Relaxed structures: ScAlIn2O6

In ScAlIn2O6, one Al atom in 4 was replaced by Zn, Y or Sn. All runs used one cell of 40 atoms, in which the atoms and the lattice relaxed.

Zn substituting for Al in ScAlIn2O6 (R3), 1 in 4, spin-polarized, relaxed in PBEsol:
{"group": "R3", "cell": {"a": 10.617, "c": 14.081}, "sites": [["Al", "9b", 0.0003, 0.5002, 0.3502], ["In", "3a", 0, 0, 0.6433], ["In", "3a", 0, 0, 0.8579], ["In", "9b", 0.0013, 0.5009, 0.6436], ["In", "9b", 0.1659, 0.8317, 0.1909], ["O", "9b", 0.0031, 0.6398, 0.2557], ["O", "9b", 0.0137, 0.3454, 0.7476], ["O", "9b", 0.0159, 0.8483, 0.7492], ["O", "9b", 0.0263, 0.196, 0.5876], ["O", "9b", 0.1435, 0.0001, 0.249], ["O", "9b", 0.1552, 0.6697, 0.7481], ["O", "9b", 0.17, 0.6817, 0.0846], ["O", "9b", 0.1709, 0.4744, 0.5883], ["Sc", "3a", 0, 0, 0.1395], ["Sc", "9b", 0.1677, 0.3366, 0.4733], ["Zn", "3a", 0, 0, 0.3549]]}

Y substituting for Al in ScAlIn2O6 (R3), 1 in 4, relaxed in PBEsol:
{"group": "R3", "cell": {"a": 10.684, "c": 14.223}, "sites": [["Al", "9b", 0.0011, 0.4999, 0.3505], ["In", "3a", 0, 0, 0.644], ["In", "3a", 0, 0, 0.8569], ["In", "9b", 0.0027, 0.5022, 0.8589], ["In", "9b", 0.0092, 0.5057, 0.6439], ["O", "9b", 0.0005, 0.324, 0.0781], ["O", "9b", 0.0041, 0.6407, 0.2573], ["O", "9b", 0.0189, 0.8515, 0.7496], ["O", "9b", 0.0259, 0.1945, 0.5856], ["O", "9b", 0.151, 0.0072, 0.2458], ["O", "9b", 0.1554, 0.6813, 0.0877], ["O", "9b", 0.1596, 0.6721, 0.7466], ["O", "9b", 0.1735, 0.475, 0.5878], ["Sc", "3a", 0, 0, 0.1367], ["Sc", "9b", 0.1708, 0.3422, 0.4756], ["Y", "3a", 0, 0, 0.3604]]}

Sn substituting for Al in ScAlIn2O6 (R3), 1 in 4, relaxed in PBEsol:
{"group": "R3", "cell": {"a": 10.701, "c": 14.144}, "sites": [["Al", "9b", 0.0021, 0.5007, 0.3506], ["In", "3a", 0, 0, 0.6418], ["In", "3a", 0, 0, 0.8563], ["In", "9b", 0.0011, 0.5014, 0.8602], ["In", "9b", 0.0093, 0.5057, 0.643], ["O", "9b", 0.0038, 0.6395, 0.256], ["O", "9b", 0.0124, 0.3451, 0.7468], ["O", "9b", 0.0161, 0.8486, 0.749], ["O", "9b", 0.0269, 0.1965, 0.5869], ["O", "9b", 0.1464, 0.0056, 0.2497], ["O", "9b", 0.1568, 0.6707, 0.7479], ["O", "9b", 0.1672, 0.6797, 0.0849], ["O", "9b", 0.1736, 0.4746, 0.5881], ["Sc", "3a", 0, 0, 0.1334], ["Sc", "9b", 0.168, 0.3407, 0.4751], ["Sn", "3a", 0, 0, 0.3539]]}
